Relaxed structures: Ga2BAl3N6

Biaxial strain was applied to Ga2BAl3N6 in the (0001) plane. Positive strain is tensile. Indices refer to the conventional cell of the ordered crystal (P31m). The atoms and the rest of the lattice relaxed, so that the only stress is the imposed one.

Ga2BAl3N6 (P31m), -2% biaxial strain in the (0001) plane, relaxed in PBEsol (VASP):
{"group": "P31m", "cell": {"a": 5.171, "c": 4.947}, "sites": [["Al", "3c", 0, 0.3195, 0.4997], ["B", "1a", 0, 0, 0.9981], ["Ga", "2b", "1/3", "2/3", 0.9959], ["N", "1a", 0, 0, 0.6723], ["N", "2b", "1/3", "2/3", 0.6052], ["N", "3c", 0, 0.2866, 0.1161]]}

Ga2BAl3N6 (P31m), -1% biaxial strain in the (0001) plane, relaxed in PBEsol (VASP):
{"group": "P31m", "cell": {"a": 5.224, "c": 4.923}, "sites": [["Al", "3c", 0, 0.3197, 0.5011], ["B", "1a", 0, 0, 0.9972], ["Ga", "2b", "1/3", "2/3", 0.9977], ["N", "1a", 0, 0, 0.6708], ["N", "2b", "1/3", "2/3", 0.6039], ["N", "3c", 0, 0.2863, 0.1151]]}

Ga2BAl3N6 (P31m), +1% biaxial strain in the (0001) plane, relaxed in PBEsol (VASP):
{"group": "P31m", "cell": {"a": 5.33, "c": 4.874}, "sites": [["Al", "3c", 0, 0.3201, 0.5039], ["B", "1a", 0, 0, 0.9956], ["Ga", "2b", "1/3", "2/3", 0.0013], ["N", "1a", 0, 0, 0.6677], ["N", "2b", "1/3", "2/3", 0.6013], ["N", "3c", 0, 0.2856, 0.1133]]}

Ga2BAl3N6 (P31m), +2% biaxial strain in the (0001) plane, relaxed in PBEsol (VASP):
{"group": "P31m", "cell": {"a": 5.382, "c": 4.849}, "sites": [["Al", "3c", 0, 0.3202, 0.5053], ["B", "1a", 0, 0, 0.9948], ["Ga", "2b", "1/3", "2/3", 0.003], ["N", "1a", 0, 0, 0.6662], ["N", "2b", "1/3", "2/3", 0.6], ["N", "3c", 0, 0.2853, 0.1124]]}

Ga2BAl3N6 (P31m), +2% biaxial strain in the (0001) plane, other dimensions held, relaxed in PBEsol (VASP):
{"group": "P31m", "cell": {"a": 5.382, "c": 4.9}, "sites": [["Al", "3c", 0, 0.3202, 0.5043], ["B", "1a", 0, 0, 0.9954], ["Ga", "2b", "1/3", "2/3", 0.0013], ["N", "1a", 0, 0, 0.6674], ["N", "2b", "1/3", "2/3", 0.601], ["N", "3c", 0, 0.2854, 0.1132]]}
